Relaxed structures: ZnGeO3

The amount of Ta in ZnGeO3 was varied, by putting it in place of one Zn atom in cells of 40 and 20 atoms. In each cell the atoms and the lattice relaxed.

Ta substituting for Zn in ZnGeO3 (R-3), 12.5% Ta, relaxed in r2SCAN:
{"group": "R3", "cell": {"a": 10.125, "c": 13.966}, "sites": [["Ge", "3a", 0, 0, 0.3425], ["Ge", "3a", 0, 0, 0.6091], ["Ge", "9b", 0.0004, 0.5018, 0.6602], ["Ge", "9b", 0.0029, 0.5065, 0.3475], ["O", "9b", 0.0037, 0.3128, 0.0726], ["O", "9b", 0.0078, 0.818, 0.0806], ["O", "9b", 0.0079, 0.1646, 0.9257], ["O", "9b", 0.0131, 0.6731, 0.6005], ["O", "9b", 0.0132, 0.8473, 0.7547], ["O", "9b", 0.0368, 0.2195, 0.5796], ["O", "9b", 0.1615, 0.0202, 0.2593], ["O", "9b", 0.1722, 0.1447, 0.4134], ["Ta", "3a", 0, 0, 0.8469], ["Zn", "3a", 0, 0, 0.1264], ["Zn", "9b", 0.0121, 0.5054, 0.8714], ["Zn", "9b", 0.0132, 0.5033, 0.1262]]}

Ta substituting for Zn in ZnGeO3 (R-3), 12.5% Ta, relaxed in PBEsol:
{"group": "R3", "cell": {"a": 10.151, "c": 13.955}, "sites": [["Ge", "3a", 0, 0, 0.3427], ["Ge", "3a", 0, 0, 0.6119], ["Ge", "9b", 0.0028, 0.5063, 0.3473], ["Ge", "9b", 0.165, 0.8316, 0.9938], ["O", "9b", 0.0038, 0.3133, 0.0732], ["O", "9b", 0.0076, 0.1639, 0.9252], ["O", "9b", 0.0081, 0.8183, 0.0811], ["O", "9b", 0.012, 0.8482, 0.7545], ["O", "9b", 0.0132, 0.6733, 0.5996], ["O", "9b", 0.0371, 0.2193, 0.5788], ["O", "9b", 0.1611, 0.0198, 0.2586], ["O", "9b", 0.1727, 0.145, 0.4142], ["Ta", "3a", 0, 0, 0.8475], ["Zn", "3a", 0, 0, 0.1265], ["Zn", "9b", 0.0114, 0.5048, 0.8722], ["Zn", "9b", 0.0131, 0.5037, 0.1256]]}

Ta substituting for Zn in ZnGeO3 (R-3), 12.5% Ta, relaxed in HSE06:
{"group": "R3", "cell": {"a": 10.144, "c": 14.037}, "sites": [["Ge", "3a", 0, 0, 0.3426], ["Ge", "3a", 0, 0, 0.6076], ["Ge", "9b", 0.0003, 0.5029, 0.6605], ["Ge", "9b", 0.0075, 0.511, 0.3494], ["O", "9b", 0.0034, 0.3104, 0.0713], ["O", "9b", 0.0064, 0.817, 0.0791], ["O", "9b", 0.01, 0.8478, 0.7535], ["O", "9b", 0.0115, 0.6737, 0.6021], ["O", "9b", 0.0157, 0.1672, 0.922], ["O", "9b", 0.0385, 0.2221, 0.5812], ["O", "9b", 0.162, 0.0216, 0.2605], ["O", "9b", 0.1719, 0.1443, 0.4134], ["Ta", "3a", 0, 0, 0.849], ["Zn", "3a", 0, 0, 0.1247], ["Zn", "9b", 0.0133, 0.5046, 0.8726], ["Zn", "9b", 0.015, 0.5024, 0.1264]]}

Ta substituting for Zn in ZnGeO3 (R-3), 25% Ta, relaxed in r2SCAN:
20
Lattice="2.6002 4.5037 0 2.6002 -4.5037 0 0 -3.0025 -9.2778" pbc="T T T"
Ge 2.6 -4.504 -9.169
O 1.873 -2.787 -8.192
O 4.077 -1.489 -8.192
O 1.851 -0.228 -8.192
Zn 2.6 1.501 -7.515
Ta 2.6 -1.501 -6.623
O 3.836 -2.553 -5.71
O 1.071 -2.045 -5.71
O 2.894 0.095 -5.71
Ge 2.6 -4.504 -4.722
Ge 2.6 1.501 -4.382
O 1.636 -3.22 -3.489
O 4.571 -1.477 -3.489
O 1.594 0.193 -3.489
Zn 2.6 -1.501 -2.891
Zn 2.6 -4.504 -1.807
O 3.51 -2.823 -1.069
O 1.001 -1.628 -1.069
O 3.29 -0.053 -1.069
Ge 2.6 1.501 -0.291

Ta substituting for Zn in ZnGeO3 (R-3), 25% Ta, relaxed in PBEsol:
20
Lattice="2.6 4.5033 0 2.6 -4.5033 0 0 -3.0022 -9.2705" pbc="T T T"
Ge 2.6 -4.503 -9.157
O 1.882 -2.802 -8.173
O 4.086 -1.473 -8.173
O 1.833 -0.229 -8.173
Zn 2.6 1.501 -7.525
Ta 2.6 -1.501 -6.618
O 3.819 -2.58 -5.703
O 1.056 -2.017 -5.703
O 2.925 0.094 -5.703
Ge 2.6 -4.503 -4.753
Ge 2.6 1.501 -4.356
O 1.647 -3.209 -3.477
O 4.556 -1.473 -3.477
O 1.597 0.179 -3.477
Zn 2.6 -1.501 -2.896
Zn 2.6 -4.503 -1.832
O 3.499 -2.829 -1.07
O 1.001 -1.616 -1.07
O 3.3 -0.059 -1.07
Ge 2.6 1.501 -0.301
